Relaxed structures: Zn2Sn2AsBiSb2

In Zn2Sn2AsBiSb2, every Zn atom was replaced by Cu or Cd. Each began in the structure of Zn2Sn2AsBiSb2, and the atoms and the lattice relaxed within its symmetry.

Zn2Sn2AsBiSb2 (C2), relaxed in optPBE-vdW (VASP):
{"group": "C2", "cell": {"a": 14.212, "b": 6.351, "c": 6.375, "beta": 116.39}, "sites": [["As", "2b", 0, 0.7839, 0.5], ["Bi", "2a", 0, 0.2285, 0], ["Sb", "4c", 0.2499, 0.7705, 0.2247], ["Sn", "4c", 0.1212, 0.5284, 0.3792], ["Zn", "4c", 0.1244, 0.9951, 0.8444]]}

Zn2Sn2AsBiSb2 (C2), relaxed in HSE12s (our DFT code):
{"group": "C2", "cell": {"a": 13.976, "b": 6.261, "c": 6.279, "beta": 116.45}, "sites": [["As", "2b", 0, 0.7799, 0.5], ["Bi", "2a", 0, 0.2352, 0], ["Sb", "4c", 0.2499, 0.7688, 0.2298], ["Sn", "4c", 0.1212, 0.5289, 0.3811], ["Zn", "4c", 0.1242, 0.995, 0.8469]]}

Zn2Sn2AsBiSb2 (C2), relaxed in LDA (CP2K):
{"group": "C2", "cell": {"a": 13.742, "b": 6.147, "c": 6.164, "beta": 116.42}, "sites": [["As", "2b", 0, 0.7857, 0.5], ["Bi", "2a", 0, 0.2315, 0], ["Sb", "4c", 0.2498, 0.2676, 0.7755], ["Sn", "4c", 0.1216, 0.529, 0.382], ["Zn", "4c", 0.1237, 0.995, 0.8484]]}

Cu2Sn2AsBiSb2 (C2), relaxed in PBEsol (our DFT code):
{"group": "C2", "cell": {"a": 12.092, "b": 6.551, "c": 5.786, "beta": 107.45}, "sites": [["As", "2b", 0, 0.7984, 0.5], ["Bi", "2a", 0, 0.2267, 0], ["Cu", "4c", 0.1286, 0.9619, 0.8255], ["Sb", "4c", 0.2309, 0.3008, 0.808], ["Sn", "4c", 0.1306, 0.5249, 0.3706]]}

Cu2Sn2AsBiSb2 (C2), relaxed in optPBE-vdW (VASP):
{"group": "C2", "cell": {"a": 12.528, "b": 6.683, "c": 5.921, "beta": 107.94}, "sites": [["As", "2b", 0, 0.7989, 0.5], ["Bi", "2a", 0, 0.2355, 0], ["Cu", "4c", 0.1252, 0.9606, 0.8341], ["Sb", "4c", 0.2309, 0.2946, 0.806], ["Sn", "4c", 0.1299, 0.5278, 0.3754]]}

Cu2Sn2AsBiSb2 (C2), relaxed in HSE12s (our DFT code):
{"group": "C2", "cell": {"a": 12.092, "b": 6.676, "c": 5.811, "beta": 106.83}, "sites": [["As", "2b", 0, 0.791, 0.5], ["Bi", "2a", 0, 0.2479, 0], ["Cu", "4c", 0.1253, 0.9546, 0.8358], ["Sb", "4c", 0.2276, 0.2976, 0.7981], ["Sn", "4c", 0.1317, 0.5286, 0.375]]}

Cu2Sn2AsBiSb2 (C2), relaxed in LDA (CP2K) (doubtful: it relaxed to a cell whose proportions differ from the given one's by over 8%):
{"group": "C2", "cell": {"a": 13.041, "b": 6.165, "c": 5.944, "beta": 113.44}, "sites": [["As", "2b", 0, 0.8021, 0.5], ["Bi", "2a", 0, 0.2217, 0], ["Cu", "4c", 0.1228, 0.9815, 0.8434], ["Sb", "4c", 0.2442, 0.278, 0.7956], ["Sn", "4c", 0.1232, 0.5288, 0.3804]]}

Cd2Sn2AsBiSb2 (C2), relaxed in PBEsol (our DFT code):
{"group": "C2", "cell": {"a": 14.201, "b": 6.448, "c": 6.483, "beta": 116.35}, "sites": [["As", "2b", 0, 0.7597, 0.5], ["Bi", "2a", 0, 0.248, 0], ["Cd", "4c", 0.1251, 0.9953, 0.8435], ["Sb", "4c", 0.2487, 0.7746, 0.2463], ["Sn", "4c", 0.1209, 0.5265, 0.3778]]}

Cd2Sn2AsBiSb2 (C2), relaxed in optPBE-vdW (VASP):
{"group": "C2", "cell": {"a": 14.512, "b": 6.599, "c": 6.641, "beta": 116.39}, "sites": [["As", "2b", 0, 0.7571, 0.5], ["Bi", "2a", 0, 0.249, 0], ["Cd", "4c", 0.1254, 0.9962, 0.8426], ["Sb", "4c", 0.2483, 0.7754, 0.2479], ["Sn", "4c", 0.1207, 0.5256, 0.3769]]}

Cd2Sn2AsBiSb2 (C2), relaxed in HSE12s (our DFT code):
{"group": "C2", "cell": {"a": 14.252, "b": 6.502, "c": 6.524, "beta": 116.48}, "sites": [["As", "2b", 0, 0.7567, 0.5], ["Bi", "2a", 0, 0.2567, 0], ["Cd", "4c", 0.125, 0.9951, 0.8481], ["Sb", "4c", 0.2492, 0.7715, 0.2519], ["Sn", "4c", 0.1209, 0.5269, 0.3802]]}

Cd2Sn2AsBiSb2 (C2), relaxed in LDA (CP2K):
{"group": "C2", "cell": {"a": 14.05, "b": 6.388, "c": 6.411, "beta": 116.41}, "sites": [["As", "2b", 0, 0.7603, 0.5], ["Bi", "2a", 0, 0.2538, 0], ["Cd", "4c", 0.1244, 0.9952, 0.8482], ["Sb", "4c", 0.2494, 0.7712, 0.2481], ["Sn", "4c", 0.1212, 0.5269, 0.3803]]}

Cd2Sn2AsBiSb2 (C2), held on the lattice of Zn2Sn2AsBiSb2, relaxed in r2SCAN (our DFT code):
{"group": "C2", "cell": {"a": 13.972, "b": 6.245, "c": 6.266, "beta": 116.48}, "sites": [["As", "2b", 0, 0.7362, 0.5], ["Bi", "2a", 0, 0.2194, 0], ["Cd", "4c", 0.1252, 0.0036, 0.8088], ["Sb", "4c", 0.2433, 0.7975, 0.2398], ["Sn", "4c", 0.1204, 0.5212, 0.3584]]}

Cd2Sn2AsBiSb2 (C2), held on the lattice of Zn2Sn2AsBiSb2, relaxed in PBEsol (our DFT code):
{"group": "C2", "cell": {"a": 13.896, "b": 6.208, "c": 6.229, "beta": 116.38}, "sites": [["As", "2b", 0, 0.7232, 0.5], ["Bi", "2a", 0, 0.1962, 0], ["Cd", "4c", 0.1249, 0.0086, 0.7829], ["Sb", "4c", 0.2399, 0.8156, 0.2325], ["Sn", "4c", 0.1208, 0.5163, 0.3438]]}

Cd2Sn2AsBiSb2 (C2), held on the lattice of Zn2Sn2AsBiSb2, relaxed in optPBE-vdW (VASP):
{"group": "C2", "cell": {"a": 14.211, "b": 6.351, "c": 6.375, "beta": 116.39}, "sites": [["As", "2b", 0, 0.7266, 0.5], ["Bi", "2a", 0, 0.2042, 0], ["Cd", "4c", 0.1254, 0.0087, 0.7894], ["Sb", "4c", 0.2398, 0.81, 0.235], ["Sn", "4c", 0.1207, 0.5161, 0.349]]}

Cd2Sn2AsBiSb2 (C2), held on the lattice of Zn2Sn2AsBiSb2, relaxed in HSE12s (our DFT code):
{"group": "C2", "cell": {"a": 13.978, "b": 6.261, "c": 6.279, "beta": 116.44}, "sites": [["As", "2b", 0, 0.747, 0.5], ["Bi", "2a", 0, 0.2372, 0], ["Cd", "4c", 0.1253, 0.9997, 0.8293], ["Sb", "4c", 0.2461, 0.7841, 0.2458], ["Sn", "4c", 0.1204, 0.5243, 0.3693]]}

Cd2Sn2AsBiSb2 (C2), held on the lattice of Zn2Sn2AsBiSb2, relaxed in LDA (CP2K):
{"group": "C2", "cell": {"a": 13.742, "b": 6.147, "c": 6.164, "beta": 116.41}, "sites": [["As", "2b", 0, 0.732, 0.5], ["Bi", "2a", 0, 0.2176, 0], ["Cd", "4c", 0.1242, 0.0047, 0.8045], ["Sb", "4c", 0.2428, 0.8008, 0.2379], ["Sn", "4c", 0.1212, 0.5198, 0.356]]}
